Relaxed structures: Ag4HgGe2S7

In Ag4HgGe2S7, one S atom in 14 (site 2 of 7) was replaced by O, I or Bi. All runs used one cell of 28 atoms, in which the atoms and the lattice relaxed.

Ag4HgGe2S7 (Cc), relaxed in PBEsol:
{"group": "Cc", "cell": {"a": 17.502, "b": 6.765, "c": 10.383, "beta": 92.77}, "sites": [["Ag", "4a", 0.0642, 0.2951, 0.3494], ["Ag", "4a", 0.2126, 0.3201, 0.0617], ["Ag", "4a", 0.2766, 0.1714, 0.4442], ["Ag", "4a", 0.4969, 0.3834, 0.4922], ["Ge", "4a", 0.1372, 0.1758, 0.7017], ["Ge", "4a", 0.3475, 0.3293, 0.7731], ["Hg", "4a", 0.428, 0.1716, 0.1676], ["S", "4a", 0.0461, 0.3293, 0.8113], ["S", "4a", 0.106, 0.1319, 0.1549], ["S", "4a", 0.1634, 0.3372, 0.5257], ["S", "4a", 0.2433, 0.1672, 0.8501], ["S", "4a", 0.3123, 0.356, 0.2406], ["S", "4a", 0.3894, 0.1827, 0.5971], ["S", "4a", 0.4381, 0.2954, 0.9296]]}

O substituting for S (site 2 of 7) in Ag4HgGe2S7 (Cc), 1 in 14, relaxed in PBEsol:
28
Lattice="0.0109 -6.7037 -0.027 -8.6382 -3.3378 -0.0052 0.5673 -0.0425 -10.2992" pbc="T T T"
Ag -4.259 -7.923 -9.684
S -7.112 -4.647 -9.647
S -3.691 -5.589 -8.863
Ag -0.622 -2.085 -8.711
S -0.33 -4.591 -8.443
Ge -5.572 -4.546 -8.049
S -4.984 -2.442 -7.577
Ge -1.972 -5.588 -7.255
Hg -7.113 -8.08 -6.79
S -1.505 -0.973 -6.745
S -6.364 -5.59 -6.245
Ag -3.379 -2.287 -5.675
S -2.279 -4.489 -5.373
Ag -8.192 -4.17 -5.215
Ag -4.457 -5.373 -4.733
S -7.505 -8.676 -4.316
S -4.007 -7.716 -3.649
S -0.613 -2.126 -3.192
Ag -1.012 -4.57 -3.1
Ge -5.817 -8.881 -2.867
S -5.171 -4.298 -2.547
Ge -2.25 -1.058 -2.058
O -1.851 -6.1 -1.684
Hg -7.223 -5.487 -1.719
S -6.678 -7.921 -1.039
Ag -3.416 -4.578 -0.771
S -2.806 -2.226 -0.287
Ag -0.067 -5.784 -0.142

I substituting for S (site 2 of 7) in Ag4HgGe2S7 (Cc), 1 in 14, relaxed in PBEsol:
28
Lattice="0.0212 -6.8626 -0.0079 -8.9546 -3.4038 -0.0692 0.5001 -0.0141 -10.3318" pbc="T T T"
S -2.098 -2.163 -10.348
Ag -8.104 -9.38 -10.234
Ag -4.319 -8.145 -9.94
S -7.466 -4.845 -9.612
S -3.929 -5.712 -8.879
S -0.325 -4.722 -8.278
Ag -0.561 -2.229 -8.307
Ge -5.832 -4.653 -8.1
S -5.351 -2.482 -7.844
Ge -2.139 -5.655 -7.289
Hg -7.296 -8.151 -6.716
S -1.846 -0.911 -6.724
S -6.581 -5.683 -6.248
Ag -3.805 -2.331 -5.931
S -2.717 -4.513 -5.494
Ag 0.238 -1.202 -5.456
S -7.805 -9.258 -4.505
Ag -4.755 -5.563 -4.537
Ag -0.769 -4.404 -3.994
S -4.413 -7.969 -3.884
S -0.407 -2.131 -3.178
Ge -6.146 -9.065 -2.998
S -5.432 -4.275 -2.471
Ge -2.43 -1.507 -2.186
I -1.817 -5.76 -1.668
Hg -7.435 -5.629 -1.696
S -6.803 -8.061 -1.088
Ag -3.965 -4.124 -0.476

Bi substituting for S (site 2 of 7) in Ag4HgGe2S7 (Cc), 1 in 14, spin-polarized, relaxed in PBEsol:
28
Lattice="-0.0658 -6.8245 -0.0226 -8.9137 -3.4967 -0.042 0.536 -0.0295 -10.4256" pbc="T T T"
Ag -4.412 -8.268 -9.909
S -7.433 -4.915 -9.59
S -3.942 -5.835 -8.927
Ag -0.696 -2.303 -8.652
S -0.384 -4.78 -8.456
Ge -5.802 -4.721 -8.07
S -5.281 -2.554 -7.801
Ge -2.131 -5.747 -7.383
Hg -7.386 -8.056 -6.883
S -1.622 -1.016 -6.8
S -6.517 -5.735 -6.196
Ag -3.609 -2.307 -5.989
S -2.755 -4.629 -5.585
Ag -8.597 -4.581 -5.288
S -7.648 -9.21 -4.577
Ag -4.664 -5.781 -4.453
Ag -0.741 -4.402 -4.234
S -4.23 -8.167 -3.753
S -0.602 -2.181 -3.176
Ge -6.123 -9.128 -2.922
S -5.533 -4.449 -2.464
Ge -2.343 -1.073 -2.125
Bi -1.859 -5.322 -1.789
Hg -7.62 -5.62 -1.612
S -6.841 -8.076 -1.085
Ag -4.13 -4.283 -0.418
S -2.728 -2.263 -0.261
Ag -8.754 -9.538 -0.131
